Relaxed structures: KNa2AsS4

One point defect at a time was put into KNa2AsS4: As-on-Na antisite; As vacancy. The perfect cell has 32 atoms. Its lattice was held, and the atoms relaxed.

KNa2AsS4 (I-42m), relaxed in r2SCAN:
{"group": "I-42m", "cell": {"a": 7.136, "c": 8.164}, "sites": [["As", "2b", 0, 0, 0.5], ["K", "2a", 0, 0, 0], ["Na", "4d", 0, 0.5, 0.25], ["S", "8i", 0.1786, 0.1786, 0.649]]}

KNa2AsS4 (I-42m), relaxed in PBEsol:
{"group": "I-42m", "cell": {"a": 7.131, "c": 8.035}, "sites": [["As", "2b", 0, 0, 0.5], ["K", "2a", 0, 0, 0], ["Na", "4d", 0, 0.5, 0.25], ["S", "8i", 0.1792, 0.1792, 0.6517]]}

KNa2AsS4 (I-42m), relaxed in r2SCAN+D3(BJ)-ATM:
{"group": "I-42m", "cell": {"a": 7.1, "c": 8.045}, "sites": [["As", "2b", 0, 0, 0.5], ["K", "2a", 0, 0, 0], ["Na", "4d", 0, 0.5, 0.25], ["S", "8i", 0.1797, 0.1797, 0.6501]]}

A neutral As-on-Na antisite in KNa2AsS4 (I-42m), 32-atom cell, relaxed in r2SCAN:
{"group": "I-4", "cell": {"a": 10.092, "c": 16.327}, "sites": [["As", "2d", 0, 0.5, 0.75], ["As", "8g", 0.2446, 0.7527, 0.8684], ["K", "8g", 0.2462, 0.7533, 0.6186], ["Na", "2a", 0, 0, 0], ["Na", "2b", 0, 0, 0.5], ["Na", "2c", 0, 0.5, 0.25], ["Na", "4e", 0, 0, 0.2539], ["Na", "4f", 0, 0.5, 0.5109], ["S", "8g", 0.0626, 0.2466, 0.1991], ["S", "8g", 0.0725, 0.7504, 0.9481], ["S", "8g", 0.0726, 0.7569, 0.4401], ["S", "8g", 0.0849, 0.2571, 0.72]]}

A neutral As-on-Na antisite in KNa2AsS4 (I-42m), 32-atom cell, relaxed in PBEsol:
{"group": "I-4", "cell": {"a": 10.085, "c": 16.071}, "sites": [["As", "2d", 0, 0.5, 0.75], ["As", "8g", 0.2422, 0.7524, 0.8669], ["K", "8g", 0.2428, 0.251, 0.3831], ["Na", "2a", 0, 0, 0], ["Na", "2b", 0, 0, 0.5], ["Na", "2c", 0, 0.5, 0.25], ["Na", "4e", 0, 0, 0.2567], ["Na", "4f", 0, 0.5, 0.5128], ["S", "8g", 0.0617, 0.246, 0.2015], ["S", "8g", 0.0686, 0.7506, 0.9476], ["S", "8g", 0.0744, 0.7577, 0.4405], ["S", "8g", 0.0844, 0.2611, 0.7243]]}

A neutral As-on-Na antisite in KNa2AsS4 (I-42m), 32-atom cell, relaxed in r2SCAN+D3(BJ)-ATM:
{"group": "I-4", "cell": {"a": 10.041, "c": 16.09}, "sites": [["As", "2d", 0, 0.5, 0.75], ["As", "8g", 0.245, 0.7534, 0.8687], ["K", "8g", 0.2453, 0.2474, 0.3811], ["Na", "2a", 0, 0, 0], ["Na", "2b", 0, 0, 0.5], ["Na", "2c", 0, 0.5, 0.25], ["Na", "4e", 0, 0, 0.2544], ["Na", "4f", 0, 0.5, 0.516], ["S", "8g", 0.062, 0.2467, 0.2004], ["S", "8g", 0.0713, 0.7515, 0.9487], ["S", "8g", 0.0716, 0.7553, 0.4415], ["S", "8g", 0.0834, 0.2563, 0.7196]]}

A neutral As vacancy in KNa2AsS4 (I-42m), 32-atom cell, spin-polarized, relaxed in r2SCAN:
{"group": "I-4m2", "cell": {"a": 10.092, "c": 16.327}, "sites": [["As", "2a", 0, 0, 0], ["As", "2c", 0, 0.5, 0.25], ["As", "2d", 0, 0.5, 0.75], ["K", "4e", 0, 0, 0.2411], ["K", "4f", 0, 0.5, 0.5061], ["Na", "16j", 0.2367, 0.2423, 0.3863], ["S", "8i", 0, 0.1642, 0.4925], ["S", "8i", 0, 0.179, 0.9252], ["S", "8i", 0, 0.3225, 0.1739], ["S", "8i", 0, 0.3226, 0.6739]]}

A neutral As vacancy in KNa2AsS4 (I-42m), 32-atom cell, spin-polarized, relaxed in PBEsol:
{"group": "I-4m2", "cell": {"a": 10.085, "c": 16.071}, "sites": [["As", "2a", 0, 0, 0], ["As", "2c", 0, 0.5, 0.25], ["As", "2d", 0, 0.5, 0.75], ["K", "4e", 0, 0, 0.2414], ["K", "4f", 0, 0.5, 0.5049], ["Na", "16j", 0.2368, 0.2437, 0.3862], ["S", "8i", 0, 0.163, 0.4981], ["S", "8i", 0, 0.1796, 0.9238], ["S", "8i", 0, 0.3214, 0.173], ["S", "8i", 0, 0.3228, 0.67]]}

A neutral As vacancy in KNa2AsS4 (I-42m), 32-atom cell, spin-polarized, relaxed in r2SCAN+D3(BJ)-ATM:
{"group": "I-4m2", "cell": {"a": 10.041, "c": 16.09}, "sites": [["As", "2a", 0, 0, 0], ["As", "2c", 0, 0.5, 0.25], ["As", "2d", 0, 0.5, 0.75], ["K", "4e", 0, 0, 0.2448], ["K", "4f", 0, 0.5, 0.5054], ["Na", "16j", 0.2366, 0.2429, 0.386], ["S", "8i", 0, 0.1645, 0.4914], ["S", "8i", 0, 0.1798, 0.9242], ["S", "8i", 0, 0.3211, 0.1735], ["S", "8i", 0, 0.3215, 0.6734]]}
